Relaxed structures: TiCoSi

In TiCoSi, every Co atom was replaced by Pd or Pt. Each began in the structure of TiCoSi, and the atoms and the lattice relaxed within its symmetry.

TiCoSi (P63mc), relaxed in PBEsol (our DFT code):
{"group": "P6_3mc", "cell": {"a": 3.905, "c": 5.843}, "sites": [["Co", "2b", "1/3", "2/3", 0.1752], ["Si", "2b", "1/3", "2/3", 0.7627], ["Ti", "2a", 0, 0, 0.4999]]}

TiCoSi (P63mc), relaxed in AM05 (VASP):
{"group": "P6_3mc", "cell": {"a": 3.905, "c": 5.806}, "sites": [["Co", "2b", "1/3", "2/3", 0.1771], ["Si", "2b", "1/3", "2/3", 0.7615], ["Ti", "2a", 0, 0, 0.4991]]}

TiCoSi (P63mc), relaxed in LAK (VASP):
{"group": "P6_3mc", "cell": {"a": 3.947, "c": 5.948}, "sites": [["Co", "2b", "1/3", "2/3", 0.1753], ["Si", "2b", "1/3", "2/3", 0.7636], ["Ti", "2a", 0, 0, 0.4988]]}

TiCoSi (P63mc), relaxed in r2SCAN-L (VASP):
{"group": "P6_3mc", "cell": {"a": 3.916, "c": 5.932}, "sites": [["Co", "2b", "1/3", "2/3", 0.1726], ["Si", "2b", "1/3", "2/3", 0.765], ["Ti", "2a", 0, 0, 0.0001]]}

TiCoSi (P63mc), relaxed in HSE06 (our DFT code):
{"group": "P6_3mc", "cell": {"a": 3.889, "c": 5.899}, "sites": [["Co", "2b", "1/3", "2/3", 0.1719], ["Si", "2b", "1/3", "2/3", 0.7631], ["Ti", "2a", 0, 0, 0.0027]]}

TiCoSi (P63mc), relaxed in HSEsol (our DFT code):
{"group": "P6_3mc", "cell": {"a": 3.864, "c": 5.849}, "sites": [["Co", "2b", "1/3", "2/3", 0.1722], ["Si", "2b", "1/3", "2/3", 0.7629], ["Ti", "2a", 0, 0, 0.0026]]}

TiPdSi (P63mc), relaxed in AM05 (VASP):
{"group": "P6_3mc", "cell": {"a": 4.115, "c": 6.034}, "sites": [["Pd", "2b", "1/3", "2/3", 0.1818], ["Si", "2b", "1/3", "2/3", 0.7652], ["Ti", "2a", 0, 0, 0.4907]]}

TiPdSi (P63mc), relaxed in LAK (VASP):
{"group": "P6_3mc", "cell": {"a": 4.166, "c": 6.244}, "sites": [["Pd", "2b", "1/3", "2/3", 0.1765], ["Si", "2b", "1/3", "2/3", 0.7706], ["Ti", "2a", 0, 0, 0.4906]]}

TiPdSi (P63mc), relaxed in r2SCAN-L (VASP):
{"group": "P6_3mc", "cell": {"a": 4.138, "c": 6.196}, "sites": [["Pd", "2b", "1/3", "2/3", 0.1766], ["Si", "2b", "1/3", "2/3", 0.7707], ["Ti", "2a", 0, 0, 0.4904]]}

TiPtSi (P63mc), relaxed in LAK (VASP):
{"group": "P6_3mc", "cell": {"a": 4.138, "c": 6.305}, "sites": [["Pt", "2b", "1/3", "2/3", 0.1713], ["Si", "2b", "1/3", "2/3", 0.7717], ["Ti", "2a", 0, 0, 0.4947]]}

TiPtSi (P63mc), relaxed in r2SCAN-L (VASP):
{"group": "P6_3mc", "cell": {"a": 4.138, "c": 6.258}, "sites": [["Pt", "2b", "1/3", "2/3", 0.1725], ["Si", "2b", "1/3", "2/3", 0.7713], ["Ti", "2a", 0, 0, 0.4939]]}

TiPtSi (P63mc), relaxed in HSEsol (our DFT code):
{"group": "P6_3mc", "cell": {"a": 4.085, "c": 6.181}, "sites": [["Pt", "2b", "1/3", "2/3", 0.1724], ["Si", "2b", "1/3", "2/3", 0.7698], ["Ti", "2a", 0, 0, 0.4955]]}

TiPtSi (P63mc), held on the lattice of TiCoSi, relaxed in r2SCAN (our DFT code):
{"group": "P6_3mc", "cell": {"a": 3.907, "c": 5.931}, "sites": [["Pt", "2b", "1/3", "2/3", 0.1821], ["Si", "2b", "1/3", "2/3", 0.7688], ["Ti", "2a", 0, 0, 0.4867]]}

TiPtSi (P63mc), held on the lattice of TiCoSi, relaxed in PBEsol (our DFT code):
{"group": "P6_3mc", "cell": {"a": 3.904, "c": 5.844}, "sites": [["Pt", "2b", "1/3", "2/3", 0.1863], ["Si", "2b", "1/3", "2/3", 0.7655], ["Ti", "2a", 0, 0, 0.4859]]}

TiPtSi (P63mc), held on the lattice of TiCoSi, relaxed in AM05 (VASP):
{"group": "P6_3mc", "cell": {"a": 3.905, "c": 5.806}, "sites": [["Pt", "2b", "1/3", "2/3", 0.1876], ["Si", "2b", "1/3", "2/3", 0.7642], ["Ti", "2a", 0, 0, 0.486]]}

TiPtSi (P63mc), held on the lattice of TiCoSi, relaxed in LAK (VASP):
{"group": "P6_3mc", "cell": {"a": 3.947, "c": 5.947}, "sites": [["Pt", "2b", "1/3", "2/3", 0.1823], ["Si", "2b", "1/3", "2/3", 0.7678], ["Ti", "2a", 0, 0, 0.4876]]}

TiPtSi (P63mc), held on the lattice of TiCoSi, relaxed in r2SCAN-L (VASP):
{"group": "P6_3mc", "cell": {"a": 3.916, "c": 5.933}, "sites": [["Pt", "2b", "1/3", "2/3", 0.1833], ["Si", "2b", "1/3", "2/3", 0.7688], ["Ti", "2a", 0, 0, 0.4856]]}

TiPtSi (P63mc), held on the lattice of TiCoSi, relaxed in HSE06 (our DFT code):
{"group": "P6_3mc", "cell": {"a": 3.889, "c": 5.898}, "sites": [["Pt", "2b", "1/3", "2/3", 0.1828], ["Si", "2b", "1/3", "2/3", 0.7678], ["Ti", "2a", 0, 0, 0.4871]]}

TiPtSi (P63mc), held on the lattice of TiCoSi, relaxed in HSEsol (our DFT code):
{"group": "P6_3mc", "cell": {"a": 3.864, "c": 5.85}, "sites": [["Pt", "2b", "1/3", "2/3", 0.1835], ["Si", "2b", "1/3", "2/3", 0.7673], ["Ti", "2a", 0, 0, 0.4869]]}
